Relaxed structures: BaPbNb2O6

One point defect at a time was put into BaPbNb2O6: O vacancy (2-fold site); Ba vacancy. The perfect cell has 40 atoms. Its lattice was held, and the atoms relaxed.

A neutral O vacancy (2-fold site) in BaPbNb2O6 (P4/mmm), 40-atom cell, relaxed in PBEsol (VASP):
{"group": "I4/mmm", "cell": {"a": 8.116, "c": 16.247}, "sites": [["Ba", "8f", 0.25, 0.25, 0.25], ["Nb", "4e", 0, 0, 0.1221], ["Nb", "4e", 0, 0, 0.381], ["Nb", "8g", 0, 0.5, 0.1252], ["O", "2a", 0, 0, 0], ["O", "4c", 0, 0.5, 0], ["O", "4d", 0, 0.5, 0.25], ["O", "4e", 0, 0, 0.2517], ["O", "16n", 0, 0.2501, 0.1276], ["O", "16n", 0, 0.2528, 0.375], ["Pb", "8h", 0.2251, 0.2251, 0.5]]}
